Relaxed structures: Ge2Sn4Se5Te

Shear strain was applied to Ge2Sn4Se5Te between [1-100] and [11-20]. The strain is the decrease of the right angle between them, in hundredths of a radian. Only the atoms relaxed in the strained cells.

Ge2Sn4Se5Te (P3m1), relaxed in PBEsol (GPAW):
{"group": "P3m1", "cell": {"a": 4.138, "c": 20.557}, "sites": [["Ge", "1b", "1/3", "2/3", 0.0052], ["Ge", "1b", "1/3", "2/3", 0.4947], ["Se", "1a", 0, 0, 0.4279], ["Se", "1b", "1/3", "2/3", 0.2567], ["Se", "1b", "1/3", "2/3", 0.7468], ["Se", "1c", "2/3", "1/3", 0.086], ["Se", "1c", "2/3", "1/3", 0.576], ["Sn", "1a", 0, 0, 0.164], ["Sn", "1a", 0, 0, 0.6542], ["Sn", "1c", "2/3", "1/3", 0.3354], ["Sn", "1c", "2/3", "1/3", 0.825], ["Te", "1a", 0, 0, 0.9281]]}

Ge2Sn4Se5Te (P3m1), relaxed in N12 (VASP):
{"group": "P3m1", "cell": {"a": 4.141, "c": 21.432}, "sites": [["Ge", "1b", "1/3", "2/3", 0.0001], ["Ge", "1b", "1/3", "2/3", 0.4907], ["Se", "1a", 0, 0, 0.4321], ["Se", "1b", "1/3", "2/3", 0.2609], ["Se", "1b", "1/3", "2/3", 0.7519], ["Se", "1c", "2/3", "1/3", 0.0898], ["Se", "1c", "2/3", "1/3", 0.5809], ["Sn", "1a", 0, 0, 0.1596], ["Sn", "1a", 0, 0, 0.6506], ["Sn", "1c", "2/3", "1/3", 0.3311], ["Sn", "1c", "2/3", "1/3", 0.8215], ["Te", "1a", 0, 0, 0.9309]]}

Ge2Sn4Se5Te (P3m1), +1.5% shear strain between [1-100] and [11-20], relaxed in r2SCAN (VASP):
12
Lattice="3.6247 2.1108 0 -3.5934 2.0566 0 0 0 21.7396" pbc="T T T"
Se 1.218 2.09 1.968
Sn 0 0.005 3.464
Se -1.186 2.076 5.683
Sn 1.221 2.101 7.189
Se 0.003 0.005 9.392
Ge -1.182 2.086 10.658
Se 1.218 2.079 12.646
Sn 0.032 4.161 14.141
Se -1.19 2.062 16.36
Sn 1.217 2.087 17.853
Te 3.622 2.111 20.229
Ge -1.191 2.086 21.725

Ge2Sn4Se5Te (P3m1), +1.5% shear strain between [1-100] and [11-20], relaxed in PBEsol (GPAW):
12
Lattice="3.5987 2.0956 0 -3.5677 2.0419 0 0 0 20.565" pbc="T T T"
Ge -1.175 2.077 0.107
Se 1.206 2.067 1.77
Sn 0.002 0.011 3.373
Se -1.182 2.05 5.28
Sn 1.214 2.09 6.898
Se 0.028 4.128 8.801
Ge -1.17 2.08 10.172
Se 1.205 2.061 11.846
Sn 0.002 0.004 13.453
Se -1.183 2.045 15.358
Sn 1.211 2.081 16.966
Te 0.029 4.131 19.086

Ge2Sn4Se5Te (P3m1), +1.5% shear strain between [1-100] and [11-20], relaxed in N12 (VASP):
12
Lattice="3.6014 2.0972 0 -3.5704 2.0434 0 0 0 21.4342" pbc="T T T"
Ge -1.18 2.072 0.002
Se 1.209 2.075 1.925
Sn 0 0.007 3.42
Se -1.181 2.059 5.592
Sn 1.212 2.088 7.096
Se 0.031 4.14 9.262
Ge -1.176 2.069 10.516
Se 1.21 2.067 12.452
Sn -3.569 2.042 13.946
Se -1.181 2.051 16.117
Sn 1.211 2.079 17.608
Te 0.03 4.138 19.952

Ge2Sn4Se5Te (P3m1), +3% shear strain between [1-100] and [11-20], relaxed in r2SCAN (VASP):
12
Lattice="3.6403 2.1378 0 -3.5778 2.0296 0 0 0 21.7396" pbc="T T T"
Se 1.234 2.096 1.969
Sn 0.001 0.012 3.463
Se -1.175 2.057 5.685
Sn 1.23 2.106 7.19
Se 0.058 4.16 9.395
Ge -1.181 2.057 10.658
Se 1.237 2.088 12.647
Sn 0.064 4.165 14.141
Se -1.168 2.056 16.359
Sn 1.238 2.105 17.851
Te 0.004 0.007 20.228
Ge -1.167 2.095 21.722

Ge2Sn4Se5Te (P3m1), +3% shear strain between [1-100] and [11-20], relaxed in PBEsol (GPAW):
12
Lattice="3.6142 2.1225 0 -3.5522 2.015 0 0 0 20.565" pbc="T T T"
Ge -1.147 2.091 0.111
Se 1.204 2.057 1.765
Sn 0.01 0.024 3.377
Se -1.182 2.025 5.274
Sn 1.248 2.12 6.902
Se 0.048 4.116 8.793
Ge -1.115 2.109 10.175
Se 1.2 2.043 11.842
Sn 0.014 0.013 13.459
Se -1.188 2.011 15.354
Sn 1.232 2.096 16.972
Te 0.049 4.12 19.082

Ge2Sn4Se5Te (P3m1), +3% shear strain between [1-100] and [11-20], relaxed in N12 (VASP):
12
Lattice="3.6169 2.1241 0 -3.5548 2.0165 0 0 0 21.4342" pbc="T T T"
Ge -1.161 2.078 0.001
Se 1.225 2.08 1.925
Sn 0 0.015 3.419
Se -1.166 2.044 5.592
Sn 1.225 2.101 7.096
Se 0.062 4.136 9.263
Ge -1.162 2.062 10.516
Se 1.225 2.066 12.453
Sn 0.062 4.138 13.946
Se -1.165 2.035 16.118
Sn 1.227 2.09 17.607
Te -3.554 2.016 19.952

Ge2Sn4Se5Te (P3m1), +4.5% shear strain between [1-100] and [11-20], relaxed in r2SCAN (VASP):
12
Lattice="3.6559 2.1649 0 -3.5622 2.0025 0 0 0 21.7396" pbc="T T T"
Se 1.247 2.101 1.97
Sn -0.001 0.018 3.463
Se -1.152 2.051 5.685
Sn 1.259 2.131 7.188
Se -3.552 2.005 9.395
Ge -1.128 2.081 10.656
Se 1.234 2.072 12.649
Sn 0.084 4.155 14.14
Se -1.168 2.027 16.36
Sn 1.238 2.101 17.85
Te -0.001 0.004 20.23
Ge -1.155 2.094 21.722

Ge2Sn4Se5Te (P3m1), +4.5% shear strain between [1-100] and [11-20], relaxed in PBEsol (GPAW):
12
Lattice="3.6297 2.1494 0 -3.5366 1.9881 0 0 0 20.565" pbc="T T T"
Ge -1.11 2.108 0.123
Se 1.195 2.045 1.752
Sn 0.024 0.039 3.391
Se -1.189 1.997 5.258
Sn 1.284 2.148 6.914
Se 0.06 4.102 8.775
Ge -1.055 2.138 10.186
Se 1.19 2.025 11.832
Sn 0.03 0.023 13.475
Se -1.196 1.978 15.343
Sn 1.261 2.114 16.987
Te 0.065 4.108 19.072

Ge2Sn4Se5Te (P3m1), +4.5% shear strain between [1-100] and [11-20], relaxed in N12 (VASP):
12
Lattice="3.6325 2.151 0 -3.5393 1.9896 0 0 0 21.4342" pbc="T T T"
Ge -1.144 2.083 0
Se 1.237 2.083 1.928
Sn -0.001 0.021 3.42
Se -1.148 2.032 5.593
Sn 1.249 2.121 7.096
Se -3.532 1.987 9.262
Ge -1.123 2.076 10.512
Se 1.226 2.054 12.454
Sn 0.087 4.134 13.946
Se -1.16 2.01 16.118
Sn 1.235 2.093 17.607
Te 0.093 4.139 19.951
